Relaxed structures: LaTa3O9

In LaTa3O9, every La atom was replaced by Sc, Y or Lu. Each began in the structure of LaTa3O9, and the atoms and the lattice relaxed within its symmetry.

LaTa3O9 (Pnma), relaxed in r2SCAN:
{"group": "Pnma", "cell": {"a": 6.588, "b": 7.686, "c": 12.532}, "sites": [["La", "4c", 0.0489, 0.25, 0.4769], ["O", "4c", 0.0636, 0.75, 0.9798], ["O", "4c", 0.1919, 0.25, 0.6813], ["O", "4c", 0.2063, 0.75, 0.7041], ["O", "8d", 0.0273, 0.0323, 0.8435], ["O", "8d", 0.0898, 0.0169, 0.3342], ["O", "8d", 0.2166, 0.5278, 0.5432], ["Ta", "4a", 0, 0, 0], ["Ta", "8d", 0.2189, 0.0022, 0.7164]]}

LaTa3O9 (Pnma), relaxed in PBEsol:
{"group": "Pnma", "cell": {"a": 6.543, "b": 7.679, "c": 12.502}, "sites": [["La", "4c", 0.0508, 0.25, 0.4748], ["O", "4c", 0.0635, 0.75, 0.9786], ["O", "4c", 0.1868, 0.25, 0.6791], ["O", "4c", 0.2052, 0.75, 0.7011], ["O", "8d", 0.025, 0.0347, 0.8432], ["O", "8d", 0.0929, 0.0208, 0.3338], ["O", "8d", 0.2137, 0.5272, 0.5418], ["Ta", "4a", 0, 0, 0], ["Ta", "8d", 0.2155, 0.0023, 0.7149]]}

ScTa3O9 (Pnma), relaxed in PBEsol:
{"group": "Pnma", "cell": {"a": 6.253, "b": 7.47, "c": 12.288}, "sites": [["O", "4c", 0.0888, 0.75, 0.9678], ["O", "4c", 0.1313, 0.25, 0.6552], ["O", "4c", 0.1942, 0.75, 0.688], ["O", "8d", 0.0011, 0.058, 0.8414], ["O", "8d", 0.1222, 0.0508, 0.3323], ["O", "8d", 0.1971, 0.5424, 0.5324], ["Sc", "4c", 0.0598, 0.25, 0.457], ["Ta", "4a", 0, 0, 0], ["Ta", "8d", 0.1862, 0.0039, 0.7091]]}

YTa3O9 (Pnma), relaxed in r2SCAN:
{"group": "Pnma", "cell": {"a": 6.412, "b": 7.572, "c": 12.472}, "sites": [["O", "4c", 0.0733, 0.75, 0.9719], ["O", "4c", 0.1568, 0.25, 0.6678], ["O", "4c", 0.1992, 0.75, 0.6922], ["O", "8d", 0.0116, 0.0464, 0.8427], ["O", "8d", 0.1088, 0.0376, 0.3316], ["O", "8d", 0.2043, 0.531, 0.536], ["Ta", "4a", 0, 0, 0], ["Ta", "8d", 0.1999, 0.0025, 0.7125], ["Y", "4c", 0.0576, 0.25, 0.4671]]}

YTa3O9 (Pnma), relaxed in PBEsol:
{"group": "Pnma", "cell": {"a": 6.383, "b": 7.562, "c": 12.423}, "sites": [["O", "4c", 0.0732, 0.75, 0.9711], ["O", "4c", 0.153, 0.25, 0.6656], ["O", "4c", 0.1987, 0.75, 0.6904], ["O", "8d", 0.0104, 0.0486, 0.8424], ["O", "8d", 0.1111, 0.0398, 0.3315], ["O", "8d", 0.2026, 0.5311, 0.5353], ["Ta", "4a", 0, 0, 0], ["Ta", "8d", 0.1978, 0.0026, 0.7116], ["Y", "4c", 0.0589, 0.25, 0.4667]]}

LuTa3O9 (Pnma), relaxed in r2SCAN:
{"group": "Pnma", "cell": {"a": 6.365, "b": 7.535, "c": 12.422}, "sites": [["Lu", "4c", 0.0595, 0.25, 0.4652], ["O", "4c", 0.0774, 0.75, 0.9702], ["O", "4c", 0.1468, 0.25, 0.6629], ["O", "4c", 0.1979, 0.75, 0.6904], ["O", "8d", 0.0075, 0.0505, 0.8423], ["O", "8d", 0.1136, 0.0426, 0.3314], ["O", "8d", 0.2017, 0.534, 0.5343], ["Ta", "4a", 0, 0, 0], ["Ta", "8d", 0.1948, 0.0026, 0.7116]]}

LuTa3O9 (Pnma), relaxed in PBEsol:
{"group": "Pnma", "cell": {"a": 6.342, "b": 7.528, "c": 12.382}, "sites": [["Lu", "4c", 0.0602, 0.25, 0.4647], ["O", "4c", 0.0769, 0.75, 0.9697], ["O", "4c", 0.1446, 0.25, 0.6614], ["O", "4c", 0.1975, 0.75, 0.689], ["O", "8d", 0.0068, 0.0521, 0.842], ["O", "8d", 0.1153, 0.0441, 0.3315], ["O", "8d", 0.2004, 0.5341, 0.5339], ["Ta", "4a", 0, 0, 0], ["Ta", "8d", 0.1935, 0.0028, 0.7108]]}

YTa3O9 (Pnma), held on the lattice of LaTa3O9, relaxed in r2SCAN:
{"group": "Pnma", "cell": {"a": 6.589, "b": 7.685, "c": 12.528}, "sites": [["O", "4c", 0.0724, 0.75, 0.9763], ["O", "4c", 0.1712, 0.25, 0.676], ["O", "4c", 0.1965, 0.75, 0.6951], ["O", "8d", 0.0167, 0.0377, 0.843], ["O", "8d", 0.1032, 0.0357, 0.3311], ["O", "8d", 0.2087, 0.5292, 0.5384], ["Ta", "4a", 0, 0, 0], ["Ta", "8d", 0.2058, 0.0016, 0.7134], ["Y", "4c", 0.0586, 0.25, 0.4625]]}

YTa3O9 (Pnma), held on the lattice of LaTa3O9, relaxed in PBEsol:
{"group": "Pnma", "cell": {"a": 6.544, "b": 7.678, "c": 12.5}, "sites": [["O", "4c", 0.0724, 0.75, 0.9758], ["O", "4c", 0.1674, 0.25, 0.6737], ["O", "4c", 0.1963, 0.75, 0.6929], ["O", "8d", 0.0151, 0.0392, 0.8427], ["O", "8d", 0.1055, 0.038, 0.3309], ["O", "8d", 0.2066, 0.5294, 0.5374], ["Ta", "4a", 0, 0, 0], ["Ta", "8d", 0.2033, 0.0016, 0.7122], ["Y", "4c", 0.0599, 0.25, 0.4623]]}
